Relaxed structures: Nb2Si3C5

Hydrostatic pressure was applied to Nb2Si3C5. The atoms and the lattice relaxed at each pressure.

Nb2Si3C5 (R3m), unstable to distortion according to a learned potential, relaxed in r2SCAN (VASP):
{"group": "R3m", "cell": {"a": 3.177, "c": 40.635}, "sites": [["C", "3a", 0, 0, 0.0077], ["C", "3a", 0, 0, 0.1302], ["C", "3a", 0, 0, 0.4022], ["C", "3a", 0, 0, 0.5996], ["C", "3a", 0, 0, 0.8582], ["Nb", "3a", 0, 0, 0.5484], ["Nb", "3a", 0, 0, 0.9541], ["Si", "3a", 0, 0, 0.0832], ["Si", "3a", 0, 0, 0.3548], ["Si", "3a", 0, 0, 0.8115]]}

Nb2Si3C5 (R3m), unstable to distortion according to a learned potential, relaxed in LDA (SIESTA):
{"group": "R3m", "cell": {"a": 3.153, "c": 40.494}, "sites": [["C", "3a", 0, 0, 0.1418], ["C", "3a", 0, 0, 0.4004], ["C", "3a", 0, 0, 0.5979], ["C", "3a", 0, 0, 0.8698], ["C", "3a", 0, 0, 0.9926], ["Nb", "3a", 0, 0, 0.0457], ["Nb", "3a", 0, 0, 0.4512], ["Si", "3a", 0, 0, 0.1884], ["Si", "3a", 0, 0, 0.6453], ["Si", "3a", 0, 0, 0.9168]]}

Nb2Si3C5 (R3m), at 2 GPa, relaxed in PBEsol (VASP):
{"group": "R3m", "cell": {"a": 3.155, "c": 40.45}, "sites": [["C", "3a", 0, 0, 0.0075], ["C", "3a", 0, 0, 0.1302], ["C", "3a", 0, 0, 0.4021], ["C", "3a", 0, 0, 0.5997], ["C", "3a", 0, 0, 0.8583], ["Nb", "3a", 0, 0, 0.5487], ["Nb", "3a", 0, 0, 0.9543], ["Si", "3a", 0, 0, 0.0831], ["Si", "3a", 0, 0, 0.3546], ["Si", "3a", 0, 0, 0.8115]]}

Nb2Si3C5 (R3m), at 2 GPa, relaxed in LDA (SIESTA):
{"group": "R3m", "cell": {"a": 3.142, "c": 40.403}, "sites": [["C", "3a", 0, 0, 0.1419], ["C", "3a", 0, 0, 0.4005], ["C", "3a", 0, 0, 0.5979], ["C", "3a", 0, 0, 0.8698], ["C", "3a", 0, 0, 0.9925], ["Nb", "3a", 0, 0, 0.0455], ["Nb", "3a", 0, 0, 0.4512], ["Si", "3a", 0, 0, 0.1885], ["Si", "3a", 0, 0, 0.6452], ["Si", "3a", 0, 0, 0.9168]]}

Nb2Si3C5 (R3m), at 4 GPa, relaxed in PBEsol (VASP):
{"group": "R3m", "cell": {"a": 3.144, "c": 40.356}, "sites": [["C", "3a", 0, 0, 0.0076], ["C", "3a", 0, 0, 0.1302], ["C", "3a", 0, 0, 0.4021], ["C", "3a", 0, 0, 0.5996], ["C", "3a", 0, 0, 0.8581], ["Nb", "3a", 0, 0, 0.5487], ["Nb", "3a", 0, 0, 0.9544], ["Si", "3a", 0, 0, 0.0831], ["Si", "3a", 0, 0, 0.3547], ["Si", "3a", 0, 0, 0.8115]]}

Nb2Si3C5 (R3m), at 4 GPa, relaxed in LDA (SIESTA):
{"group": "R3m", "cell": {"a": 3.131, "c": 40.314}, "sites": [["C", "3a", 0, 0, 0.0076], ["C", "3a", 0, 0, 0.1301], ["C", "3a", 0, 0, 0.4021], ["C", "3a", 0, 0, 0.5995], ["C", "3a", 0, 0, 0.858], ["Nb", "3a", 0, 0, 0.5487], ["Nb", "3a", 0, 0, 0.9546], ["Si", "3a", 0, 0, 0.0832], ["Si", "3a", 0, 0, 0.3548], ["Si", "3a", 0, 0, 0.8114]]}

Nb2Si3C5 (R3m), at 6 GPa, relaxed in PBEsol (VASP):
{"group": "R3m", "cell": {"a": 3.134, "c": 40.266}, "sites": [["C", "3a", 0, 0, 0.0077], ["C", "3a", 0, 0, 0.1301], ["C", "3a", 0, 0, 0.4021], ["C", "3a", 0, 0, 0.5996], ["C", "3a", 0, 0, 0.858], ["Nb", "3a", 0, 0, 0.5487], ["Nb", "3a", 0, 0, 0.9546], ["Si", "3a", 0, 0, 0.0831], ["Si", "3a", 0, 0, 0.3547], ["Si", "3a", 0, 0, 0.8114]]}

Nb2Si3C5 (R3m), at 6 GPa, relaxed in r2SCAN (VASP):
{"group": "R3m", "cell": {"a": 3.145, "c": 40.34}, "sites": [["C", "3a", 0, 0, 0.0079], ["C", "3a", 0, 0, 0.1301], ["C", "3a", 0, 0, 0.4022], ["C", "3a", 0, 0, 0.5994], ["C", "3a", 0, 0, 0.8579], ["Nb", "3a", 0, 0, 0.5484], ["Nb", "3a", 0, 0, 0.9545], ["Si", "3a", 0, 0, 0.0832], ["Si", "3a", 0, 0, 0.3549], ["Si", "3a", 0, 0, 0.8114]]}

Nb2Si3C5 (R3m), at 6 GPa, relaxed in LDA (SIESTA):
{"group": "R3m", "cell": {"a": 3.121, "c": 40.227}, "sites": [["C", "3a", 0, 0, 0.0076], ["C", "3a", 0, 0, 0.1301], ["C", "3a", 0, 0, 0.4021], ["C", "3a", 0, 0, 0.5994], ["C", "3a", 0, 0, 0.8579], ["Nb", "3a", 0, 0, 0.5487], ["Nb", "3a", 0, 0, 0.9547], ["Si", "3a", 0, 0, 0.0832], ["Si", "3a", 0, 0, 0.3549], ["Si", "3a", 0, 0, 0.8114]]}
